CsMg4As3 (P4/mmm)

The starting structure is a calculated one, made by putting other elements into a structure from the Materials Project or the Crystallography Open Database and relaxing it with the learned potential PET-OMat.

Method
We optimised the atoms and lattice with plane-wave r2SCAN in VASP, keeping the symmetry. We then ran the hybrid HSE06 (VASP) on the result.

Computing times, on virtual CPUs of a shared AMD EPYC server
Method | k-points | One run
r2SCAN (VASP) | 6×6×3 | 1.9 min on 1 CPU
TPSS (VASP) | 6×6×3 | 2.9 min on 1 CPU
SCAN+rVV10 (VASP) | 6×6×3 | 4.1 min on 1 CPU
HSE06 (VASP) | 3×3×2 | 3.1 min on 1 CPU
One run is the wall time to compute the 8-atom cell from scratch, at fixed geometry with those k-points, plus any analysis of its bands, orbitals and charges, which differs between methods.

For the thermal conductivity, force constants were fitted to randomly displaced supercells, with k-meshes of their own, for the phonons' Boltzmann equation with three-phonon, four-phonon and isotope scattering. The crystal is perfect, ordered and at its 0 K volume, and conduction and scattering by electrons are left out. With r2SCAN or PBEsol, half of about 90 measured crystals came within a fifth and nine in ten within a factor of 2, not counting the softest and most anharmonic, for which no value is given. Heat that tunnels between modes is added, by Wigner's formula. Where no program gave Born charges under r2SCAN, PBEsol's were used, which in eleven tests changed a value by up to 4%. A learned potential lacks long-range dipole forces, and is typically 10 to 25% from DFT.

Properties
Method | Band gap (eV) | Formation energy (eV/atom) | Volume per atom (Å³) | Mean lattice thermal conductivity at 300 K (W/(m K))
r2SCAN | 1.58 | −0.833 | 27.02 | 2.56
HSE06 | 1.81 | n/a | n/a | n/a

In r2SCAN the gap is indirect; the valence edge is mainly As p; the conduction edge is mainly Mg p and As s. The machine-learned potential PET-OMAD-S disagrees on the mean lattice thermal conductivity at 300 K, giving 1.82 W/(m K). Local-orbital PBEsol in the program GPAW disagrees on the band gap, giving 1.08 eV.

Stability
At 0 K, r2SCAN finds no imaginary vibration at the zone centre.

Structure
{"space_group": "P4/mmm (No. 123)", "abc_angstrom": [4.47, 4.47, 10.82], "angles": [90, 90, 90], "sites": [["Mg", "4i", 0, 0.5, 0.3448], ["As", "1b", 0, 0, 0.5], ["As", "2h", 0.5, 0.5, 0.2216], ["Cs", "1a", 0, 0, 0]]}